Relaxed structures: VMn3Te8

Sheets with different numbers of (0001) layers were taken from layered VMn3Te8, stacked as in the bulk. Each sheet stands free in vacuum, and its atoms and in-plane lattice relaxed.

VMn3Te8 (R-3m), spin-polarized, relaxed in rVV10:
{"group": "R-3m", "cell": {"a": 7.684, "c": 19.266}, "sites": [["Mn", "9d", 0, 0.5, 0.5], ["Te", "6c", 0, 0, 0.2478], ["Te", "18h", 0.002, 0.501, 0.7511], ["V", "3b", 0, 0, 0.5]]}

A sheet of VMn3Te8 (R-3m), 1 layer, spin-polarized, relaxed in r2SCAN+rVV10:
12
Lattice="7.5529 0 0 -3.7764 6.541 0 0 0 16.1694" pbc="T T F"
Te 0 2.172 6.485
Te 3.776 2.18 6.51
Te -1.896 5.455 6.485
Te 1.896 5.455 6.485
Mn 1.888 1.09 8.085
Mn 5.665 1.09 8.085
V 0 4.361 8.085
Mn 3.776 4.361 8.085
Te 0 0 9.659
Te 3.776 0.009 9.684
Te 1.896 3.266 9.684
Te 5.657 3.266 9.684

A sheet of VMn3Te8 (R-3m), 1 layer, spin-polarized, relaxed in rVV10:
12
Lattice="7.5708 0 0 -3.7854 6.5565 0 0 0 16.1694" pbc="T T F"
Te 0 2.161 6.471
Te 3.785 2.186 6.501
Te -1.914 5.476 6.471
Te 1.914 5.476 6.471
Mn 1.893 1.093 8.085
Mn 5.678 1.093 8.085
V 0 4.371 8.085
Mn 3.785 4.371 8.085
Te 0 0 9.668
Te 3.785 0.025 9.698
Te 1.914 3.266 9.698
Te 5.657 3.266 9.698

A sheet of VMn3Te8 (R-3m), 2 layers, spin-polarized, relaxed in r2SCAN+rVV10:
24
Lattice="7.5664 0 0 -3.7832 6.5527 0 0 0 22.5926" pbc="T T F"
Te 0 2.179 6.437
Te -1.896 5.463 6.437
Te 1.896 5.463 6.437
Te 3.783 2.184 6.454
Mn 1.891 1.092 8.033
Mn 5.675 1.092 8.033
V 0 4.368 8.037
Mn 3.783 4.369 8.033
Te 0 0 9.608
Te 3.783 0.006 9.633
Te 1.897 3.273 9.633
Te 5.67 3.273 9.633
Te 1.897 1.095 12.96
Te 5.67 1.095 12.96
Te 0 4.368 12.985
Te 3.783 4.363 12.96
V 0 0 14.555
Mn 3.783 0 14.56
Mn -1.891 3.276 14.56
Mn 1.891 3.276 14.56
Te 3.783 2.184 16.138
Te 0 2.189 16.155
Te -1.887 5.458 16.155
Te 1.887 5.458 16.155

A sheet of VMn3Te8 (R-3m), 2 layers, spin-polarized, relaxed in rVV10:
24
Lattice="7.5997 0 0 -3.7999 6.5816 0 0 0 22.5926" pbc="T T F"
Te 0 2.174 6.404
Te 3.8 2.194 6.429
Te -1.917 5.495 6.404
Te 1.917 5.495 6.404
Mn 1.899 1.096 8.018
Mn 5.701 1.096 8.018
V 0 4.388 8.015
Mn 3.8 4.389 8.018
Te 0 0 9.603
Te 3.8 0.016 9.629
Te 1.914 3.283 9.629
Te 5.686 3.283 9.629
Te 1.914 1.105 12.963
Te 5.686 1.105 12.963
Te 0 4.388 12.99
Te 3.8 4.371 12.963
V 0 0 14.577
Mn -1.899 3.291 14.575
Mn 1.899 3.291 14.575
Mn 0 6.58 14.575
Te 0 2.214 16.188
Te 3.8 2.194 16.163
Te -1.882 5.475 16.188
Te 1.882 5.475 16.188
